Computed properties of Nb2WRuO8 (Cmm2)

The starting structure is that of RuO2 (P4_2/mnm), with 1/2 of the Ru replaced by Nb and 1/4 of the Ru replaced by W in one ordered arrangement.

How was it computed?
Structure relaxed by PBE in the program VASP. Relaxed separately: the machine-learned potential PET-OMat-S.

Computing times, on virtual CPUs of a shared server
Method | k-points | One run
PBE (VASP) | 7×7×6 | 3.8 min on 2 CPUs
PET-OMat-S | n/a | under 1 s on 1 CPU
One run is the wall time to compute the 12-atom cell from scratch, at fixed geometry with those k-points, plus any analysis of its bands, orbitals and charges, which differs between methods.

A machine-learned potential finds that this structure, once disturbed, distorts and gains at least 17 meV per atom. Spin-orbit coupling is left out of the properties listed below, though the crystal holds W.

Where are the atoms?
data_Nb2WRuO8
_symmetry_space_group_name_H-M 'Cmm2'
_symmetry_Int_Tables_number 35
_cell_length_a 6.903
_cell_length_b 6.956
_cell_length_c 5.756
_cell_angle_alpha 90
_cell_angle_beta 90
_cell_angle_gamma 90
loop_
_atom_site_label
_atom_site_fract_x
_atom_site_fract_y
_atom_site_fract_z
O1 0.2009 0 0.7492
O2 0 0.2856 0.0039
O3 0.2204 0 0.2575
O4 0 0.2952 0.49
Nb1 0 0.5 0.7685
Nb2 0 0 0.4848
Ru1 0 0 0.0186
W1 0 0.5 0.2269

What is known of its stability?
At 0 K, PET-OMat-S finds it unstable, with imaginary vibration in a supercell of 48 atoms (down to 37i cm⁻¹).

What does the calculation predict?
Property | PBE | PET-OMat-S
Band gap (eV) | 0.16 | n/a
Formation energy (eV/atom) | −2.129 | n/a
Volume per atom (Å³) | 11.52 | 11.87
Bulk modulus (GPa) | n/a | 210